Magnetic moments of Ho2FeSe4 (Fd-3m)

The starting structure is that of MgEr2Se4 (Fd-3m), with Er replaced by Ho, and Mg replaced by Fe.

VASP relaxed the atoms and the lattice in PBE, with PBE PAW potentials (Fe_pv, Se, Ho_3), a 520 eV cutoff, Gaussian smearing of 0.05 eV and 4×4×4 k-points along the computed cell's own vectors. The spins are collinear and spin–orbit coupling is left out, so no moment has an orbital part. An atom's moment is the part within a sphere round it, so the atoms' moments needn't add up to the cell's. In a test, such moments on V to Ni lay typically 0.2 to 0.4 μB from measured ordered moments. In a test, a search of spin orders like the one below ended with antiparallel spins for three in four known antiferromagnets, and with parallel ones for seven in eight ferromagnets.

Computing times, on virtual CPUs of a shared server
Method | k-points | Work | Runs | Total CPU time
PBE (VASP) | 4×4×4 | 1 cell of 14 atoms, relaxed | 5 | 2.1 h
A total includes any relaxation, mostly from another method's geometry, and further runs for band edges, spin states, other properties or references, whose cells and meshes can differ.

The 4f electrons of Ho are frozen in the core, as in Ho³⁺, so no computed moment includes theirs. By Hund's rules the free ion has 10 μB, from spin and orbit together, and a crystal's field can lower that. The PBE formation energy is against the pure elements, each relaxed by the same method. It includes the fitted corrections of Wang et al. (2021) that the Materials Project uses: −0.472 eV for each Se. In a test on known compounds, such values lay typically 0.05 eV per atom from measured enthalpies, and over 0.18 in one case of ten. It doesn't show whether the crystal is stable against other compounds.

The crystal is cubic, Fd-3m (No. 227, origin choice 1), with a = 11.450 Å. These and the sites are of the conventional cell, and the computed one has 14 atoms.

Element | Site | Position | Spin moment in PBE, without the 4f electrons of Ho (μB)
Fe | 8a | 0, 0, 0 | 3.30
Se | 32e | 0.1242, 0.1242, 0.3758 | 0.05
Ho | 16d | 0.1250, 0.1250, 0.6250 | 0.08

Net spin moment of the 14-atom cell, without the 4f electrons of Ho: PBE gives 8.00 μB
Formation energy: PBE gives −1.563 eV/atom
Volume: PBE gives 26.81 Å³ per atom

In PBE the state given has parallel spins, and no gap or one of under 0.1 eV. Its spins started with sizes of 5 μB on Fe. The crystal was first relaxed from a start with parallel spins, and two other patterns of signs were then tried at that geometry. The first state is the one given. The nearest other had antiparallel spins that cancel, and lay 1 meV per atom of Fe above it. So small a difference leaves the true order open. The relaxation kept the symmetry of the atoms and their starting spins. Any distortions of under 0.02 Å were then averaged out.